CoFI (P21/m)

This crystal was modelled from CoFCl (P21/m) by replacing Cl by I.

How was it computed?
We optimised the atoms and lattice with plane-wave r2SCAN+rVV10 in our DFT code, keeping the symmetry. We then ran the hybrid HSE06 (VASP) on the result.

Computing times, on virtual CPUs of a shared Intel Xeon server
Method | k-points | One run
r2SCAN+rVV10 (our DFT code) | 7×10×6 | 2.9 min on 2 CPUs
r2SCAN (our DFT code) | 7×10×6 | 3.1 min on 1 CPU
HISS (our DFT code) | 4×6×4 | 5.1 min on 2 CPUs
HSE06 (VASP) | 3×5×3 | not given
PBEsol+DMFT (w2dynamics) | 10×6×6 | not given
One run is the wall time to compute the 6-atom cell from scratch, at fixed geometry with those k-points, plus any analysis of its bands, orbitals and charges, which differs between methods. Semilocal runs correct the energies, forces and stresses of HSE06 (VASP) for a coarse k-mesh, and a single run's time leaves them out. DMFT's k-points and times are for primitive cells, which can have fewer atoms, and one run covers its bands and all the iterations of its loop.

Spin-orbit coupling is left out of the properties listed below, though the crystal holds I. The formation energy's elemental references include the I2 molecule. The HSE06 k-mesh is coarse, which can put its gap about 0.05 eV off. Bulk CoFI was computed with parallel spins. At its relaxed geometry under rVV10, the lower of two antiparallel starts ends about 20 meV per magnetic atom higher, and no other order was tried.

Where are the atoms?
The crystal is monoclinic (P21/m). Its primitive cell in JSON:
{"lattice_angstrom": [[5.6335, 0.0, -0.4515], [0.0, 3.7223, 0.0], [-1.5339, 0.0, 6.2445]], "species": ["F", "F", "I", "I", "Co", "Co"], "fractional": [[0.8619, 0.75, 0.3809], [0.1381, 0.25, 0.6191], [0.6783, 0.75, 0.7963], [0.3217, 0.25, 0.2037], [0.2297, 0.75, 0.4821], [0.7703, 0.25, 0.5179]]}

What does the calculation predict?
Property | Method and value
Band gap (eV) | r2SCAN+rVV10 gives 0.74, HSE06 gives 2.34
Formation energy (eV/atom) | r2SCAN+rVV10 gives −1.293
Spin moment per atom (μB) | r2SCAN+rVV10 gives 1.00, HSE06 gives 1.00
Volume per atom (Å³) | r2SCAN+rVV10 gives 21.39

In r2SCAN+rVV10 the valence edge is mainly I p; the conduction edge is mainly Co d. BEEF-vdW in the program VASP disagrees on the volume per atom, giving 24.01 Å³. The hybrid HISS in our DFT code disagrees on the band gap, giving 3.11 eV. Local-orbital LDA in the program SIESTA has no result, as it relaxes the crystal to another structure. Dynamical mean-field theory (PBEsol+DMFT in w2dynamics; U = 8.1 eV and J = 0.88 eV on Co d; a static U of 12 eV on F p and 3 eV on I p) describes the paramagnet at 600 K. Such results depend on U and J, and a gap is typically 0.6 eV off. The paramagnet is an insulator, whose states are 48% Co d just below the gap and 90% just above. It has a gap of about 4.2 eV and unscreened d moments of up to 2.9 μB.

What is known of its stability?
At 0 K, r2SCAN+rVV10 finds no imaginary vibration at the zone centre.